Magnetic moments of Mn2PbNb2O9 (Cmc21)

The starting structure is that of PbBi2Nb2O9 (Cmc21), with Bi replaced by Mn.

Method
VASP relaxed the atoms and the lattice in PBE+U, with PBE PAW potentials (O, Mn_pv, Nb_pv, Pb_d), a 520 eV cutoff, Gaussian smearing of 0.05 eV, U = 3.9 eV on Mn d and 4×4×4 k-points along the computed cell's own vectors. r2SCAN was run once at that geometry, with no U, from the same starting spins. The spins are collinear and spin–orbit coupling is left out, so no moment has an orbital part. An atom's moment is the part within a sphere round it, so the atoms' moments needn't add up to the cell's. In a test, such moments on V to Ni lay typically 0.2 to 0.4 μB from measured ordered moments. In a test, a search of spin orders like the one below ended with antiparallel spins for three in four known antiferromagnets, and with parallel ones for seven in eight ferromagnets.

Computing times, on virtual CPUs of a shared Intel Xeon server
Method | k-points | Work | Runs | Total CPU time
PBE+U (VASP) | 4×4×4 | 1 cell of 28 atoms, relaxed | 8 | 8.4 h
r2SCAN (VASP) | 4×4×4 | 1 cell of 28 atoms, fixed geometry | 1 | 2.3 h
A total includes any relaxation, mostly from another method's geometry, and further runs for band edges, spin states, other properties or references, whose cells and meshes can differ.

The atoms moved far, or the cell changed much in shape, as it relaxed. So its bonds may not be those of the starting structure. In a metal, r2SCAN tends to overstate moments. The PBE+U formation energy is against the pure elements, each relaxed by the same method but with no U on Mn. It includes the fitted corrections of Wang et al. (2021) that the Materials Project uses: −0.687 eV for each O and −1.668 eV for each Mn. In a test on known compounds, such values lay typically 0.05 eV per atom from measured enthalpies, and over 0.18 in one case of ten. It doesn't show whether the crystal is stable against other compounds.

Structure
The crystal is orthorhombic, Cmc21 (No. 36), with a = 24.141 Å, b = 5.663 Å, c = 5.560 Å. These and the sites are of the conventional cell, and the computed one has 28 atoms.

Element | Site | Position | Spin moment in PBE+U (μB) | Spin moment in r2SCAN (μB)
O | 8b | 0.3379, 0.1110, 0.3217 | −0.05 | −0.02
O | 8b | 0.4322, 0.0139, 0.0593 | 0.00 | 0.00
O | 8b | 0.0954, 0.0172, 0.0847 | 0.00 | 0.00
O | 8b | 0.2437, 0.3324, 0.4438 | −0.08 | 0.00
O | 4a | 0, 0.1930, 0.8283 | 0.00 | 0.00
Mn | 8b | 0.2122, 0.3836, 0.1192 | 3.96 | 3.81
Nb | 8b | 0.4111, 0.2480, 0.2960 | 0.03 | 0.04
Pb | 4a | 0, 0.2491, 0.2864 | 0.00 | 0.00

Results
Net spin moment of the 28-atom cell: PBE+U gives 16.00 μB, r2SCAN gives 16.01 μB
Formation energy: PBE+U gives −2.381 eV/atom
Volume: PBE+U gives 13.57 Å³ per atom

In PBE+U the state given has parallel spins, and no gap or one of under 0.1 eV. Its spins started with sizes of 5 μB on Mn and 0.6 μB on Nb. The crystal was first relaxed from a start with parallel spins, and two other patterns of signs were then tried at that geometry. The first state is the one given. The nearest other had antiparallel spins that cancel, and lay 46 meV per atom of Mn above it. An order that wasn't tried may lie lower. The relaxation kept the symmetry of the atoms and their starting spins. Any distortions of under 0.02 Å were then averaged out.